Relaxed structures: MoN

A uniaxial stress strained MoN along [0001]. Positive strain is tensile. The atoms and the rest of the lattice relaxed, so that the only stress is the imposed one.

MoN (P63mc), -0.5% uniaxial strain along [0001], relaxed in PBE (Quantum ESPRESSO):
{"group": "P6_3mc", "cell": {"a": 5.748, "c": 5.638}, "sites": [["Mo", "2a", 0, 0, 0.4856], ["Mo", "6c", 0.0236, 0.5118, 0.9926], ["N", "2b", "1/3", "2/3", 0.7209], ["N", "6c", 0.1665, 0.333, 0.2476]]}

MoN (P63mc), +0.5% uniaxial strain along [0001], relaxed in PBE (Quantum ESPRESSO):
{"group": "P6_3mc", "cell": {"a": 5.73, "c": 5.694}, "sites": [["Mo", "2a", 0, 0, 0.4844], ["Mo", "6c", 0.0224, 0.5112, 0.9929], ["N", "2b", "1/3", "2/3", 0.722], ["N", "6c", 0.1666, 0.3332, 0.2472]]}

MoN (P63mc), +1% uniaxial strain along [0001], other dimensions held, relaxed in PBE (Quantum ESPRESSO):
{"group": "P6_3mc", "cell": {"a": 5.738, "c": 5.723}, "sites": [["Mo", "2a", 0, 0, 0.4835], ["Mo", "6c", 0.0226, 0.5113, 0.9933], ["N", "2b", "1/3", "2/3", 0.7223], ["N", "6c", 0.1666, 0.3332, 0.2471]]}
